Relaxed structures: TiSiGe

Biaxial strain was applied to TiSiGe in the (010) plane. Positive strain is tensile. Indices refer to the conventional cell of the ordered crystal (P2/c). The atoms and the rest of the lattice relaxed, so that the only stress is the imposed one.

TiSiGe (P2/c), -1.5% biaxial strain in the (010) plane, relaxed in r2SCAN (VASP):
{"group": "P2/c", "cell": {"a": 4.802, "b": 8.692, "c": 4.798, "beta": 119.51}, "sites": [["Ge", "4g", 0.1691, 0.3709, 0.0913], ["Si", "4g", 0.3419, 0.1209, 0.4215], ["Ti", "2e", 0, 0.1214, 0.75], ["Ti", "2f", 0.5, 0.3716, 0.75]]}

TiSiGe (P2/c), -1.5% biaxial strain in the (010) plane, relaxed in PBEsol (Quantum ESPRESSO):
{"group": "P2/c", "cell": {"a": 4.76, "b": 8.663, "c": 4.758, "beta": 119.37}, "sites": [["Ge", "4g", 0.1695, 0.3713, 0.0896], ["Si", "4g", 0.3398, 0.1212, 0.4217], ["Ti", "2e", 0, 0.1217, 0.75], ["Ti", "2f", 0.5, 0.3718, 0.75]]}

TiSiGe (P2/c), -3% biaxial strain in the (010) plane, relaxed in r2SCAN (VASP):
{"group": "P2/c", "cell": {"a": 4.729, "b": 8.736, "c": 4.725, "beta": 119.51}, "sites": [["Ge", "4g", 0.1682, 0.371, 0.091], ["Si", "4g", 0.3423, 0.1209, 0.42], ["Ti", "2e", 0, 0.1214, 0.75], ["Ti", "2f", 0.5, 0.3717, 0.75]]}

TiSiGe (P2/c), -3% biaxial strain in the (010) plane, relaxed in PBEsol (Quantum ESPRESSO):
{"group": "P2/c", "cell": {"a": 4.688, "b": 8.706, "c": 4.685, "beta": 119.37}, "sites": [["Ge", "4g", 0.1686, 0.3714, 0.0895], ["Si", "4g", 0.3402, 0.1212, 0.4203], ["Ti", "2e", 0, 0.1217, 0.75], ["Ti", "2f", 0.5, 0.3718, 0.75]]}

TiSiGe (P2/c), -4.5% biaxial strain in the (010) plane, relaxed in r2SCAN (VASP):
{"group": "P2/c", "cell": {"a": 4.656, "b": 8.784, "c": 4.652, "beta": 119.51}, "sites": [["Ge", "4g", 0.1675, 0.371, 0.0909], ["Si", "4g", 0.3424, 0.121, 0.4187], ["Ti", "2e", 0, 0.1216, 0.75], ["Ti", "2f", 0.5, 0.3717, 0.75]]}

TiSiGe (P2/c), -4.5% biaxial strain in the (010) plane, relaxed in PBEsol (Quantum ESPRESSO):
{"group": "P2/c", "cell": {"a": 4.615, "b": 8.755, "c": 4.613, "beta": 119.37}, "sites": [["Ge", "4g", 0.1678, 0.3714, 0.0895], ["Si", "4g", 0.3405, 0.1213, 0.419], ["Ti", "2e", 0, 0.1218, 0.75], ["Ti", "2f", 0.5, 0.3719, 0.75]]}

TiSiGe (P2/c), -4.5% biaxial strain in the (010) plane, other dimensions held, relaxed in r2SCAN (VASP):
{"group": "P2/c", "cell": {"a": 4.656, "b": 8.651, "c": 4.652, "beta": 119.51}, "sites": [["Ge", "4g", 0.1681, 0.3711, 0.0906], ["Si", "4g", 0.3417, 0.1211, 0.4196], ["Ti", "2e", 0, 0.1216, 0.75], ["Ti", "2f", 0.5, 0.3719, 0.75]]}

TiSiGe (P2/c), -4.5% biaxial strain in the (010) plane, other dimensions held, relaxed in PBEsol (Quantum ESPRESSO):
{"group": "P2/c", "cell": {"a": 4.615, "b": 8.625, "c": 4.613, "beta": 119.37}, "sites": [["Ge", "4g", 0.1683, 0.3715, 0.0893], ["Si", "4g", 0.3399, 0.1214, 0.4198], ["Ti", "2e", 0, 0.1219, 0.75], ["Ti", "2f", 0.5, 0.372, 0.75]]}
